Sr2B2O5 (Immm)

The starting structure is a calculated one from the Alexandria database (agm005566316).

Structure relaxed by PBEsol in the program VASP. Also run on that structure: the hybrid HSE06 (VASP). Relaxed separately: the machine-learned potential MACE-MPA-0 and r2SCAN (VASP).

Computing times, on virtual CPUs of a shared Intel Xeon server
Method | k-points | One run
PBEsol (VASP) | 8×8×8 | 3.6 min on 1 CPU
r2SCAN (VASP) | 8×8×8 | 3.2 min on 4 CPUs
mBEEF (VASP) | 8×8×8 | 70 s on 12 CPUs
r2SCANh (VASP) | 4×4×4 | 6 min on 16 CPUs
HSE06 (VASP) | 5×5×5 | 15 min on 16 CPUs
HSE06+BSE (VASP) | 6×6×6 | 17 min on 16 CPUs
MACE-MPA-0 | n/a | under 1 s on 1 CPU
One run is the wall time to compute the 9-atom cell from scratch, at fixed geometry with those k-points, plus any analysis of its bands, orbitals and charges, which differs between methods. Semilocal runs correct the energies, forces and stresses of r2SCANh (VASP) for a coarse k-mesh, and a single run's time leaves them out. The time of a method with +BSE in its name includes its semilocal bands and screening, but not the run whose gap it borrows.

A machine-learned potential finds that this structure, once disturbed, distorts and gains at least 57 meV per atom.

Property | PBEsol | HSE06 | MACE-MPA-0 | r2SCAN
Band gap (eV) | 3.24 | 4.85 | n/a | 3.60
Formation energy (eV/atom) | −2.814 | n/a | −2.908 | −2.969
Volume per atom (Å³) | 15.62 | n/a | 16.09 | 15.78
Harmonic-mean electron mass (m_e) | 0.546 | n/a | n/a | 0.569
Harmonic-mean hole mass (m_e) | 1.66 | n/a | n/a | 1.71

In PBEsol the gap is direct; the valence edge is mainly O p; the conduction edge is mainly O s and Sr s. Excitons were added by the Bethe-Salpeter equation (HSE06+BSE, in VASP), on r2SCAN bands moved rigidly to the gap of HSE06. In tests, such excitons' binding energies lay 10 to 90% above those of published calculations. The ions are held still. In a polar crystal their screening weakens the real binding, at times severalfold if it is well under 1 eV. The equation's k-mesh and limited bands can put its refractive index 5% off, or 10% near the absorption edge. HSE06's gap is often 1 to 3 eV too narrow in a wide-gap crystal, and about 1 eV in a thin film, which puts the excitons too low by as much, and an index up to 15% too high. In HSE06+BSE, the lowest direct exciton's binding energy is 0.97 eV and the mean refractive index at 589 nm is 1.65. The binding energy counts from the smallest direct gap, and that exciton is dark or weak.

At 0 K, MACE-MPA-0 finds it unstable, with imaginary vibration at the zone centre (down to 103i cm⁻¹).

The crystal is orthorhombic (Immm). Its primitive cell in extended XYZ format, in Å:
9
Lattice="-3.7559 0 0 0 5.5638 0 1.878 -2.7819 -6.726" pbc="T T T"
B -1.878 2.782 -5.345
B 0 0 -1.381
O 0 0 0
O -1.878 -1.591 -4.65
O 0 4.373 -2.076
O -1.878 1.591 -4.65
O 0 1.191 -2.076
Sr -1.878 2.782 -2.399
Sr 0 0 -4.327

Sr has 1 B at 2.95 and 6 O at 2.48 to 2.55 Å.